Relaxed structures: Mg2Co3Ga

In Mg2Co3Ga, one Co atom in 12 was replaced by Fe, Ni or Rh. All runs used one cell of 24 atoms, in which the atoms and the lattice relaxed.

Mg2Co3Ga (R-3m), spin-polarized, relaxed in PBEsol:
{"group": "R-3m", "cell": {"a": 4.862, "c": 11.851}, "sites": [["Co", "9d", 0, 0.5, 0.5], ["Ga", "3a", 0, 0, 0], ["Mg", "6c", 0, 0, 0.3791]]}

Fe substituting for Co in Mg2Co3Ga (R-3m), 1 in 12, spin-polarized, relaxed in PBEsol:
{"group": "C2/m", "cell": {"a": 9.705, "b": 9.743, "c": 6.861, "beta": 90.23}, "sites": [["Co", "2b", 0, 0.5, 0], ["Co", "4f", 0.25, 0.25, 0.5], ["Co", "8j", 0.1245, 0.3746, 0.7492], ["Co", "8j", 0.1248, 0.1246, 0.7509], ["Fe", "2a", 0, 0, 0], ["Ga", "4h", 0, 0.2492, 0.5], ["Ga", "4i", 0.2489, 0.5, 0.9995], ["Mg", "4i", 0.1287, 0.5, 0.3795], ["Mg", "4i", 0.1295, 0, 0.3797], ["Mg", "8j", 0.1212, 0.2509, 0.1212]]}

Fe substituting for Co in Mg2Co3Ga (R-3m), 1 in 12, spin-polarized, relaxed in r2SCAN:
{"group": "C2/m", "cell": {"a": 9.852, "b": 9.802, "c": 6.947, "beta": 90.33}, "sites": [["Co", "2a", 0, 0, 0], ["Co", "4f", 0.25, 0.25, 0.5], ["Co", "8j", 0.1246, 0.1256, 0.2505], ["Co", "8j", 0.1256, 0.3766, 0.251], ["Fe", "2b", 0, 0.5, 0], ["Ga", "4h", 0, 0.2508, 0.5], ["Ga", "4i", 0.2491, 0, 0], ["Mg", "4i", 0.1288, 0, 0.6194], ["Mg", "4i", 0.1295, 0.5, 0.6214], ["Mg", "8j", 0.1211, 0.2483, 0.8789]]}

Ni substituting for Co in Mg2Co3Ga (R-3m), 1 in 12, spin-polarized, relaxed in PBEsol:
{"group": "C2/m", "cell": {"a": 9.667, "b": 9.691, "c": 6.898, "beta": 91.01}, "sites": [["Co", "2b", 0, 0.5, 0], ["Co", "4f", 0.25, 0.25, 0.5], ["Co", "8j", 0.1257, 0.375, 0.751], ["Co", "8j", 0.1285, 0.1239, 0.7444], ["Ga", "4h", 0, 0.2503, 0.5], ["Ga", "4i", 0.2487, 0, 0.9983], ["Mg", "4i", 0.1278, 0, 0.3766], ["Mg", "4i", 0.1284, 0.5, 0.3793], ["Mg", "8j", 0.1203, 0.2493, 0.1206], ["Ni", "2a", 0, 0, 0]]}

Ni substituting for Co in Mg2Co3Ga (R-3m), 1 in 12, spin-polarized, relaxed in r2SCAN:
{"group": "C2/m", "cell": {"a": 9.808, "b": 9.763, "c": 6.973, "beta": 90.06}, "sites": [["Co", "2b", 0, 0.5, 0], ["Co", "4f", 0.25, 0.25, 0.5], ["Co", "8j", 0.1259, 0.3751, 0.7509], ["Co", "8j", 0.1274, 0.1258, 0.7468], ["Ga", "4h", 0, 0.2504, 0.5], ["Ga", "4i", 0.248, 0, 0.9983], ["Mg", "4i", 0.1283, 0, 0.3769], ["Mg", "4i", 0.1295, 0.5, 0.3792], ["Mg", "8j", 0.1199, 0.2493, 0.1211], ["Ni", "2a", 0, 0, 0]]}

Rh substituting for Co in Mg2Co3Ga (R-3m), 1 in 12, spin-polarized, relaxed in PBEsol:
{"group": "C2/m", "cell": {"a": 9.753, "b": 9.694, "c": 6.94, "beta": 91.61}, "sites": [["Co", "2b", 0, 0.5, 0], ["Co", "4f", 0.25, 0.25, 0.5], ["Co", "8j", 0.1248, 0.3757, 0.7501], ["Co", "8j", 0.1327, 0.1257, 0.7398], ["Ga", "4h", 0, 0.2506, 0.5], ["Ga", "4i", 0.2464, 0.5, 0.0046], ["Mg", "4i", 0.1274, 0.5, 0.3803], ["Mg", "4i", 0.1288, 0, 0.3751], ["Mg", "8j", 0.1201, 0.2492, 0.1214], ["Rh", "2a", 0, 0, 0]]}

Rh substituting for Co in Mg2Co3Ga (R-3m), 1 in 12, spin-polarized, relaxed in r2SCAN (doubtful):
{"group": "C2/m", "cell": {"a": 9.915, "b": 9.796, "c": 6.993, "beta": 90.43}, "sites": [["Co", "2b", 0, 0.5, 0], ["Co", "4f", 0.25, 0.25, 0.5], ["Co", "8j", 0.1251, 0.3754, 0.7494], ["Co", "8j", 0.1293, 0.1269, 0.7438], ["Ga", "4h", 0, 0.2512, 0.5], ["Ga", "4i", 0.2467, 0.5, 0.0027], ["Mg", "4i", 0.1287, 0.5, 0.3801], ["Mg", "4i", 0.13, 0, 0.3765], ["Mg", "8j", 0.12, 0.2491, 0.1208], ["Rh", "2a", 0, 0, 0]]}
